Relaxed structures: W2O3I4

Sheets with different numbers of (001) layers were taken from layered W2O3I4, stacked as in the bulk. Each sheet stands free in vacuum, and its atoms and in-plane lattice relaxed.

W2O3I4 (C2/m), relaxed in r2SCAN+rVV10 (our DFT code):
{"group": "C2/m", "cell": {"a": 15.005, "b": 7.492, "c": 9.343, "beta": 118.41}, "sites": [["I", "4i", 0.0658, 0.5, 0.2209], ["I", "4i", 0.0818, 0, 0.272], ["I", "8j", 0.1517, 0.2518, 0.6685], ["O", "4i", 0.2345, 0.5, 0.0002], ["O", "8j", 0.123, 0.2163, 0.9991], ["W", "4e", 0.25, 0.25, 0], ["W", "4g", 0, 0.2041, 0]]}

W2O3I4 (C2/m), relaxed in rVV10 (our DFT code):
{"group": "C2/m", "cell": {"a": 15.197, "b": 7.59, "c": 9.43, "beta": 119.55}, "sites": [["I", "4i", 0.0701, 0.5, 0.2265], ["I", "4i", 0.0874, 0, 0.2775], ["I", "8j", 0.1476, 0.2524, 0.6627], ["O", "4i", 0.2351, 0.5, 0.0002], ["O", "8j", 0.1226, 0.2173, 0.9981], ["W", "4e", 0.25, 0.25, 0], ["W", "4g", 0, 0.2047, 0]]}

W2O3I4 (C2/m), relaxed in SCAN+rVV10 (VASP):
{"group": "C2/m", "cell": {"a": 15.021, "b": 7.495, "c": 9.339, "beta": 118.4}, "sites": [["I", "4i", 0.0656, 0.5, 0.2202], ["I", "4i", 0.0814, 0, 0.2714], ["I", "8j", 0.1519, 0.2519, 0.6687], ["O", "4i", 0.2346, 0.5, 0.0003], ["O", "8j", 0.1229, 0.2163, 0.9992], ["W", "4e", 0.25, 0.25, 0], ["W", "4g", 0, 0.2039, 0]]}

A sheet of W2O3I4 (C2/m), 1 layer, relaxed in r2SCAN+rVV10 (our DFT code):
18
Lattice="7.4925 -0.0008 0 -3.7455 7.5039 0 0 0 18.5319" pbc="T T F"
I -1.873 3.752 6.542
I 1.873 3.752 6.542
I 0 0 7.032
I 3.746 0 7.461
W 1.531 0 9.266
W 5.961 -0.001 9.266
O 1.618 1.849 9.266
O 5.875 1.849 9.266
O 3.747 3.516 9.266
W -1.873 3.752 9.266
W 1.873 3.752 9.266
O 0 3.987 9.266
O -2.128 5.654 9.266
O 2.129 5.654 9.266
I 3.746 0 11.071
I 0 0 11.499
I -1.873 3.752 11.99
I 1.873 3.752 11.99

A sheet of W2O3I4 (C2/m), 1 layer, relaxed in rVV10 (our DFT code):
18
Lattice="7.5871 -0.0008 0 -3.7928 7.598 0 0 0 18.5319" pbc="T T F"
I -1.896 3.799 6.499
I 1.897 3.799 6.499
I 0 0 6.992
I 3.794 0 7.422
W 1.556 0 9.266
W 6.032 -0.001 9.266
O 1.644 1.873 9.266
O 5.944 1.873 9.266
O 3.794 3.565 9.266
W -1.896 3.799 9.266
W 1.897 3.799 9.266
O 0 4.032 9.266
O -2.149 5.724 9.266
O 2.15 5.724 9.266
I 3.794 0 11.11
I 0 0 11.54
I -1.896 3.799 12.033
I 1.897 3.799 12.033

A sheet of W2O3I4 (C2/m), 1 layer, relaxed in SCAN+rVV10 (VASP):
18
Lattice="7.4941 -0.0008 0 -3.7463 7.5092 0 0 0 18.5319" pbc="T T F"
I -1.873 3.755 6.544
I 1.874 3.754 6.544
I 0 0 7.036
I 3.747 0 7.468
W 1.527 0 9.266
W 5.967 -0.001 9.266
O 1.617 1.849 9.266
O 5.877 1.849 9.266
O 3.747 3.52 9.266
W -1.873 3.755 9.266
W 1.874 3.754 9.266
O 0 3.988 9.266
O -2.129 5.66 9.266
O 2.131 5.659 9.266
I 3.747 0 11.064
I 0 0 11.496
I -1.873 3.755 11.988
I 1.874 3.754 11.988

A sheet of W2O3I4 (C2/m), 2 layers, relaxed in r2SCAN+rVV10 (our DFT code):
36
Lattice="7.4921 -0.0008 0 -3.7453 7.5043 0 0 0 26.7381" pbc="T T F"
I -1.873 3.756 6.532
I 1.873 3.756 6.532
I 0 0.015 7.036
I 3.746 0.01 7.466
W 1.529 0.01 9.273
W 5.962 0.009 9.273
O 1.618 1.86 9.268
O 5.873 1.86 9.268
O 3.746 3.527 9.257
W -1.873 3.763 9.251
W 1.873 3.763 9.251
O 0 3.996 9.256
O -2.127 5.664 9.258
O 2.127 5.664 9.258
I 3.746 0.007 11.088
I 3.746 7.502 11.506
I 1.885 3.768 11.979
I 5.607 3.768 11.979
I 1.885 0.836 14.759
I 5.607 0.835 14.759
I 0.001 4.606 15.232
I 3.747 4.597 15.65
O 0 0.608 17.482
W 1.873 0.841 17.487
W 5.619 0.841 17.487
O 3.746 1.076 17.481
O 1.619 2.744 17.47
O 5.874 2.744 17.47
W -1.529 4.595 17.465
W 1.53 4.594 17.465
O -1.618 6.444 17.48
O 1.62 6.444 17.48
I 3.747 4.593 19.272
I 0.001 4.589 19.702
I 1.873 0.848 20.206
I 5.619 0.848 20.206

A sheet of W2O3I4 (C2/m), 2 layers, relaxed in rVV10 (our DFT code):
36
Lattice="7.5878 -0.0008 0 -3.7931 7.5988 0 0 0 26.7381" pbc="T T F"
I 1.897 3.788 6.497
I 5.692 3.788 6.496
I 0 0.002 7.003
I 0.001 7.595 7.435
O 1.646 1.866 9.278
O 5.943 1.866 9.278
O 3.794 3.559 9.265
W 1.897 3.791 9.258
W 5.691 3.791 9.258
O 0 4.022 9.264
O -2.147 5.718 9.262
O 2.148 5.717 9.262
W -2.239 7.59 9.281
W 2.241 7.589 9.281
I 0.001 7.584 11.137
I 3.795 7.57 11.554
I 1.915 3.808 12.03
I 5.674 3.807 12.03
I 1.914 0.854 14.708
I 5.673 0.854 14.708
I 0 4.691 15.184
I 3.794 4.677 15.601
O 0 0.64 17.474
W 1.897 0.871 17.48
W 5.691 0.87 17.48
O 3.794 1.102 17.474
O 1.645 2.796 17.46
O 5.942 2.795 17.46
W -1.554 4.672 17.457
W 1.554 4.671 17.457
O -1.646 6.543 17.476
O 1.647 6.543 17.476
I 3.794 4.666 19.304
I 0 4.66 19.735
I 1.896 0.874 20.242
I 5.691 0.874 20.242

A sheet of W2O3I4 (C2/m), 2 layers, relaxed in SCAN+rVV10 (VASP):
36
Lattice="7.4953 -0.0024 0 -3.7485 7.512 0 0 0 26.7381" pbc="T T F"
I -1.886 3.792 6.543
I 1.86 3.789 6.543
I -0.016 0.04 7.043
I 3.732 0.039 7.475
W 1.512 0.037 9.274
W 5.951 0.035 9.274
O 1.604 1.887 9.272
O 5.862 1.886 9.272
O 3.733 3.559 9.265
W -1.888 3.793 9.261
W 1.858 3.794 9.261
O -0.014 4.028 9.266
O -2.143 5.699 9.265
O 2.112 5.697 9.265
I 3.733 0.036 11.081
I 7.48 0.025 11.502
I 1.875 3.794 11.986
I 5.598 3.795 11.986
I 1.897 0.811 14.752
I 5.62 0.812 14.752
I 0.014 4.581 15.236
I 3.762 4.57 15.657
O 0.014 0.581 17.472
W 1.887 0.815 17.477
W 5.637 0.812 17.477
O 3.761 1.047 17.473
O 1.633 2.72 17.467
O 5.891 2.719 17.467
W -1.513 4.572 17.465
W 1.544 4.571 17.464
O -1.607 6.421 17.474
O 1.633 6.421 17.473
I 3.762 4.567 19.263
I 0.016 4.569 19.695
I 1.885 0.817 20.195
I 5.635 0.817 20.195
